Relaxed structures: Sc5As4Se

In Sc5As4Se, one As atom in 12 (site 2 of 2) was replaced by Sb or Bi. All runs used one cell of 30 atoms, in which the atoms and the lattice relaxed.

Sc5As4Se (C2/m), relaxed in r2SCAN:
{"group": "C2/m", "cell": {"a": 6.696, "b": 19.361, "c": 3.87, "beta": 125.27}, "sites": [["As", "4h", 0, 0.0991, 0.5], ["As", "4h", 0, 0.2995, 0.5], ["Sc", "2a", 0, 0, 0], ["Sc", "4g", 0, 0.1994, 0], ["Sc", "4g", 0, 0.3949, 0], ["Se", "2d", 0, 0.5, 0.5]]}

Sc5As4Se (C2/m), relaxed in PBEsol:
{"group": "C2/m", "cell": {"a": 6.618, "b": 19.132, "c": 3.825, "beta": 125.25}, "sites": [["As", "4h", 0, 0.0992, 0.5], ["As", "4h", 0, 0.2995, 0.5], ["Sc", "2a", 0, 0, 0], ["Sc", "4g", 0, 0.1995, 0], ["Sc", "4g", 0, 0.3957, 0], ["Se", "2d", 0, 0.5, 0.5]]}

Sc5As4Se (C2/m), relaxed in HSE06:
{"group": "C2/m", "cell": {"a": 6.683, "b": 19.32, "c": 3.863, "beta": 125.28}, "sites": [["As", "4h", 0, 0.099, 0.5], ["As", "4h", 0, 0.2995, 0.5], ["Sc", "2a", 0, 0, 0], ["Sc", "4g", 0, 0.1994, 0], ["Sc", "4g", 0, 0.3949, 0], ["Se", "2d", 0, 0.5, 0.5]]}

Sb substituting for As (site 2 of 2) in Sc5As4Se (C2/m), 1 in 12, relaxed in r2SCAN:
30
Lattice="3.8916 5.4971 0 7.7801 -5.4948 0 1.9458 2.7485 -9.7282" pbc="T T T"
Se 9.726 0.002 -9.716
Se 5.862 5.5 -9.703
Se 9.702 5.496 -9.703
As 7.758 2.747 -7.828
As 3.915 2.751 -7.828
As 11.672 2.75 -7.81
Sc 7.782 -0.003 -7.681
Sc 11.671 0.006 -7.681
Sc 7.782 5.498 -7.669
Sc 2.015 2.745 -5.926
Sc 5.836 2.749 -5.856
Sc 9.658 2.753 -5.926
As 5.836 0.006 -5.828
As 9.726 0.002 -5.833
As 5.837 5.493 -5.828
Sb 7.781 -2.747 -3.905
Sc 3.891 0.001 -3.88
Sc 7.78 0.1 -3.878
As 3.896 2.718 -3.901
As 7.776 2.781 -3.901
Sc 3.893 5.399 -3.878
Sc 5.754 -2.743 -1.959
Sc 2.027 2.745 -1.959
Sc 5.836 2.749 -2.042
As 1.945 -0.005 -1.928
As 5.836 0.006 -1.928
As 9.726 0.002 -1.92
Sc 7.779 -5.489 -0.003
Sc 3.891 0.001 -0.023
Sc 7.782 -0.004 -0.003

Sb substituting for As (site 2 of 2) in Sc5As4Se (C2/m), 1 in 12, relaxed in PBEsol:
30
Lattice="3.846 5.4339 0 7.6869 -5.4302 0 1.923 2.717 -9.6111" pbc="T T T"
Se 9.611 0.003 -9.602
Se 5.798 5.436 -9.582
Se 9.583 5.434 -9.582
As 3.873 2.719 -7.734
As 7.662 2.717 -7.734
As 11.534 2.72 -7.71
Sc 7.689 0 -7.606
Sc 11.533 0.006 -7.606
Sc 7.69 5.435 -7.587
Sc 1.994 2.714 -5.855
Sc 9.54 2.722 -5.855
As 5.769 0.005 -5.755
As 9.611 0.003 -5.762
Sc 5.767 2.718 -5.783
As 5.765 5.432 -5.755
Sb 7.688 -2.714 -3.857
As 3.848 2.684 -3.854
As 7.687 2.753 -3.854
Sc 3.844 0.001 -3.836
Sc 7.689 0.103 -3.834
Sc 3.845 5.333 -3.834
Sc 5.767 2.718 -2.001
Sc 5.684 -2.711 -1.917
As 1.919 -0.003 -1.911
As 5.769 0.005 -1.911
As 9.611 0.003 -1.901
Sc 2.004 2.714 -1.917
Sc 7.687 -5.426 -0.002
Sc 3.844 0.001 -0.029
Sc 7.689 -0.002 -0.002

Sb substituting for As (site 2 of 2) in Sc5As4Se (C2/m), 1 in 12, relaxed in HSE06:
30
Lattice="3.8842 5.4852 0 7.7645 -5.4824 0 1.9421 2.7426 -9.7062" pbc="T T T"
Se 9.707 0.002 -9.694
Se 5.851 5.488 -9.68
Se 9.683 5.484 -9.68
As 3.907 2.745 -7.813
As 7.742 2.742 -7.813
As 11.649 2.745 -7.794
Sc 7.767 -0.002 -7.663
Sc 11.648 0.007 -7.663
Sc 7.767 5.486 -7.65
Sc 2.01 2.74 -5.912
Sc 9.64 2.747 -5.912
As 5.825 0.006 -5.814
As 9.707 0.002 -5.819
Sc 5.825 2.743 -5.841
As 5.825 5.481 -5.814
Sb 7.765 -2.74 -3.896
Sc 3.883 0.001 -3.872
Sc 7.765 0.1 -3.87
As 3.888 2.711 -3.893
As 7.762 2.776 -3.893
Sc 3.885 5.387 -3.87
Sc 5.744 -2.737 -1.955
Sc 2.022 2.739 -1.955
Sc 5.825 2.743 -2.038
As 1.941 -0.005 -1.922
As 5.825 0.006 -1.922
As 9.707 0.002 -1.914
Sc 7.763 -5.476 -0.004
Sc 3.883 0.001 -0.025
Sc 7.767 -0.004 -0.004

Bi substituting for As (site 2 of 2) in Sc5As4Se (C2/m), 1 in 12, relaxed in r2SCAN:
30
Lattice="3.8971 5.5058 0 7.7923 -5.5045 0 1.9485 2.7529 -9.7422" pbc="T T T"
Se 9.741 0.001 -9.728
Se 5.878 5.509 -9.709
Se 9.709 5.503 -9.709
As 3.928 2.756 -7.847
As 7.762 2.75 -7.847
As 11.69 2.754 -7.822
Sc 7.793 -0.005 -7.691
Sc 11.689 0.007 -7.691
Sc 7.794 5.506 -7.675
Sc 2.038 2.748 -5.958
Sc 9.652 2.758 -5.958
Sc 5.845 2.753 -5.866
As 5.846 0.006 -5.836
As 9.741 0.001 -5.843
As 5.844 5.501 -5.836
Bi 7.793 -2.752 -3.91
Sc 3.896 0 -3.886
Sc 7.791 0.13 -3.883
As 3.903 2.712 -3.906
As 7.787 2.795 -3.906
Sc 3.899 5.376 -3.883
Sc 5.845 2.753 -2.043
Sc 5.739 -2.746 -1.936
As 1.947 -0.006 -1.932
As 5.846 0.007 -1.932
As 9.741 0.001 -1.921
Sc 2.054 2.747 -1.936
Sc 7.792 -5.497 -0.005
Sc 3.896 0 -0.031
Sc 7.793 -0.007 -0.005

Bi substituting for As (site 2 of 2) in Sc5As4Se (C2/m), 1 in 12, relaxed in PBEsol:
30
Lattice="3.8516 5.443 0 7.6993 -5.4403 0 1.9258 2.7215 -9.6261" pbc="T T T"
Se 9.626 0.002 -9.615
Se 5.817 5.446 -9.587
Se 9.587 5.442 -9.587
As 3.887 2.724 -7.756
As 7.665 2.721 -7.756
As 11.552 2.724 -7.723
Sc 7.7 -0.002 -7.617
Sc 11.551 0.006 -7.617
Sc 7.702 5.444 -7.592
Sc 2.019 2.717 -5.89
Sc 9.533 2.727 -5.89
As 5.78 0.005 -5.763
As 9.626 0.002 -5.772
Sc 5.776 2.722 -5.794
As 5.772 5.44 -5.763
Bi 7.7 -2.719 -3.862
As 3.854 2.676 -3.86
As 7.698 2.768 -3.86
Sc 3.85 0.001 -3.843
Sc 7.702 0.137 -3.84
Sc 3.851 5.308 -3.84
Sc 5.776 2.722 -2.003
Sc 5.667 -2.715 -1.891
As 1.921 -0.003 -1.916
As 5.78 0.005 -1.916
As 9.626 0.002 -1.903
Sc 2.033 2.717 -1.891
Sc 7.699 -5.435 -0.003
Sc 3.85 0.001 -0.039
Sc 7.701 -0.004 -0.003

Bi substituting for As (site 2 of 2) in Sc5As4Se (C2/m), 1 in 12, relaxed in HSE06:
30
Lattice="3.8896 5.494 0 7.7768 -5.4923 0 1.9448 2.747 -9.7205" pbc="T T T"
Se 9.722 0.001 -9.705
Se 5.867 5.498 -9.686
Se 9.689 5.492 -9.686
As 7.747 2.745 -7.833
As 11.667 2.748 -7.807
As 3.92 2.75 -7.833
Sc 7.778 -0.005 -7.673
Sc 11.666 0.007 -7.673
Sc 7.778 5.495 -7.656
Sc 2.033 2.742 -5.944
Sc 5.834 2.748 -5.852
Sc 9.634 2.753 -5.944
As 5.835 0.006 -5.822
As 9.722 0.001 -5.829
As 5.833 5.489 -5.822
Bi 7.777 -2.746 -3.901
Sc 3.889 0.001 -3.878
Sc 7.776 0.13 -3.875
As 3.894 2.705 -3.898
As 7.773 2.79 -3.898
Sc 3.891 5.365 -3.875
Sc 5.834 2.748 -2.04
Sc 5.728 -2.741 -1.932
As 1.943 -0.006 -1.926
As 5.835 0.007 -1.926
As 9.722 0.001 -1.916
Sc 2.049 2.742 -1.932
Sc 7.776 -5.484 -0.005
Sc 3.889 0.001 -0.033
Sc 7.779 -0.007 -0.005
